Relaxed structures: Sr2FeO2F2

In Sr2FeO2F2, every Sr atom was replaced by Ca, Ba or Pb. Each began in the structure of Sr2FeO2F2, and the atoms and the lattice relaxed within its symmetry.

Sr2FeO2F2 (I4/mmm), spin-polarized, relaxed in r2SCAN+rVV10:
{"group": "I4/mmm", "cell": {"a": 3.986, "c": 12.796}, "sites": [["F", "4d", 0, 0.5, 0.25], ["Fe", "2a", 0, 0, 0], ["O", "4c", 0, 0.5, 0], ["Sr", "4e", 0, 0, 0.3636]]}

Sr2FeO2F2 (I4/mmm), spin-polarized, relaxed in HSE03:
{"group": "I4/mmm", "cell": {"a": 4.035, "c": 12.827}, "sites": [["F", "4d", 0, 0.5, 0.25], ["Fe", "2a", 0, 0, 0], ["O", "4c", 0, 0.5, 0], ["Sr", "4e", 0, 0, 0.3642]]}

Ca2FeO2F2 (I4/mmm), spin-polarized, relaxed in PBEsol (doubtful):
{"group": "I4/mmm", "cell": {"a": 3.765, "c": 12.055}, "sites": [["Ca", "4e", 0, 0, 0.3616], ["F", "4d", 0, 0.5, 0.25], ["Fe", "2a", 0, 0, 0], ["O", "4c", 0, 0.5, 0]]}

Ca2FeO2F2 (I4/mmm), spin-polarized, relaxed in r2SCAN+rVV10:
{"group": "I4/mmm", "cell": {"a": 3.872, "c": 11.781}, "sites": [["Ca", "4e", 0, 0, 0.3624], ["F", "4d", 0, 0.5, 0.25], ["Fe", "2a", 0, 0, 0], ["O", "4c", 0, 0.5, 0]]}

Ca2FeO2F2 (I4/mmm), spin-polarized, relaxed in HSE06:
{"group": "I4/mmm", "cell": {"a": 3.929, "c": 11.864}, "sites": [["Ca", "4e", 0, 0, 0.3631], ["F", "4d", 0, 0.5, 0.25], ["Fe", "2a", 0, 0, 0], ["O", "4c", 0, 0.5, 0]]}

Ca2FeO2F2 (I4/mmm), spin-polarized, relaxed in HSE03:
{"group": "I4/mmm", "cell": {"a": 3.93, "c": 11.868}, "sites": [["Ca", "4e", 0, 0, 0.3631], ["F", "4d", 0, 0.5, 0.25], ["Fe", "2a", 0, 0, 0], ["O", "4c", 0, 0.5, 0]]}

Ba2FeO2F2 (I4/mmm), spin-polarized, relaxed in PBEsol:
{"group": "I4/mmm", "cell": {"a": 3.989, "c": 14.355}, "sites": [["Ba", "4e", 0, 0, 0.3648], ["F", "4d", 0, 0.5, 0.25], ["Fe", "2a", 0, 0, 0], ["O", "4c", 0, 0.5, 0]]}

Ba2FeO2F2 (I4/mmm), spin-polarized, relaxed in r2SCAN+rVV10:
{"group": "I4/mmm", "cell": {"a": 4.098, "c": 14.134}, "sites": [["Ba", "4e", 0, 0, 0.3651], ["F", "4d", 0, 0.5, 0.25], ["Fe", "2a", 0, 0, 0], ["O", "4c", 0, 0.5, 0]]}

Ba2FeO2F2 (I4/mmm), spin-polarized, relaxed in HSE06:
{"group": "I4/mmm", "cell": {"a": 4.145, "c": 14.08}, "sites": [["Ba", "4e", 0, 0, 0.3657], ["F", "4d", 0, 0.5, 0.25], ["Fe", "2a", 0, 0, 0], ["O", "4c", 0, 0.5, 0]]}

Ba2FeO2F2 (I4/mmm), spin-polarized, relaxed in HSE03:
{"group": "I4/mmm", "cell": {"a": 4.146, "c": 14.086}, "sites": [["Ba", "4e", 0, 0, 0.3656], ["F", "4d", 0, 0.5, 0.25], ["Fe", "2a", 0, 0, 0], ["O", "4c", 0, 0.5, 0]]}

Pb2FeO2F2 (I4/mmm), spin-polarized, unstable to distortion according to a learned potential, relaxed in PBEsol:
{"group": "I4/mmm", "cell": {"a": 3.892, "c": 13.801}, "sites": [["F", "4d", 0, 0.5, 0.25], ["Fe", "2a", 0, 0, 0], ["O", "4c", 0, 0.5, 0], ["Pb", "4e", 0, 0, 0.3648]]}

Pb2FeO2F2 (I4/mmm), spin-polarized, unstable to distortion according to a learned potential, relaxed in r2SCAN+rVV10:
{"group": "I4/mmm", "cell": {"a": 4.01, "c": 13.33}, "sites": [["F", "4d", 0, 0.5, 0.25], ["Fe", "2a", 0, 0, 0], ["O", "4c", 0, 0.5, 0], ["Pb", "4e", 0, 0, 0.3655]]}

Pb2FeO2F2 (I4/mmm), spin-polarized, unstable to distortion according to a learned potential, relaxed in HSE06:
{"group": "I4/mmm", "cell": {"a": 4.062, "c": 13.305}, "sites": [["F", "4d", 0, 0.5, 0.25], ["Fe", "2a", 0, 0, 0], ["O", "4c", 0, 0.5, 0], ["Pb", "4e", 0, 0, 0.3665]]}

Pb2FeO2F2 (I4/mmm), spin-polarized, unstable to distortion according to a learned potential, relaxed in HSE03:
{"group": "I4/mmm", "cell": {"a": 4.063, "c": 13.316}, "sites": [["F", "4d", 0, 0.5, 0.25], ["Fe", "2a", 0, 0, 0], ["O", "4c", 0, 0.5, 0], ["Pb", "4e", 0, 0, 0.3664]]}

Ba2FeO2F2 (I4/mmm), held on the lattice of Sr2FeO2F2, spin-polarized, relaxed in r2SCAN:
{"group": "I4/mmm", "cell": {"a": 4.0, "c": 12.874}, "sites": [["Ba", "4e", 0, 0, 0.365], ["F", "4d", 0, 0.5, 0.25], ["Fe", "2a", 0, 0, 0], ["O", "4c", 0, 0.5, 0]]}

Ba2FeO2F2 (I4/mmm), held on the lattice of Sr2FeO2F2, spin-polarized, relaxed in PBEsol:
{"group": "I4/mmm", "cell": {"a": 3.898, "c": 13.025}, "sites": [["Ba", "4e", 0, 0, 0.365], ["F", "4d", 0, 0.5, 0.25], ["Fe", "2a", 0, 0, 0], ["O", "4c", 0, 0.5, 0]]}

Ba2FeO2F2 (I4/mmm), held on the lattice of Sr2FeO2F2, spin-polarized, relaxed in r2SCAN+rVV10:
{"group": "I4/mmm", "cell": {"a": 3.986, "c": 12.796}, "sites": [["Ba", "4e", 0, 0, 0.365], ["F", "4d", 0, 0.5, 0.25], ["Fe", "2a", 0, 0, 0], ["O", "4c", 0, 0.5, 0]]}

Ba2FeO2F2 (I4/mmm), held on the lattice of Sr2FeO2F2, spin-polarized, relaxed in HSE06:
{"group": "I4/mmm", "cell": {"a": 4.034, "c": 12.822}, "sites": [["Ba", "4e", 0, 0, 0.3652], ["F", "4d", 0, 0.5, 0.25], ["Fe", "2a", 0, 0, 0], ["O", "4c", 0, 0.5, 0]]}

Ba2FeO2F2 (I4/mmm), held on the lattice of Sr2FeO2F2, spin-polarized, relaxed in HSE03:
{"group": "I4/mmm", "cell": {"a": 4.035, "c": 12.827}, "sites": [["Ba", "4e", 0, 0, 0.3652], ["F", "4d", 0, 0.5, 0.25], ["Fe", "2a", 0, 0, 0], ["O", "4c", 0, 0.5, 0]]}
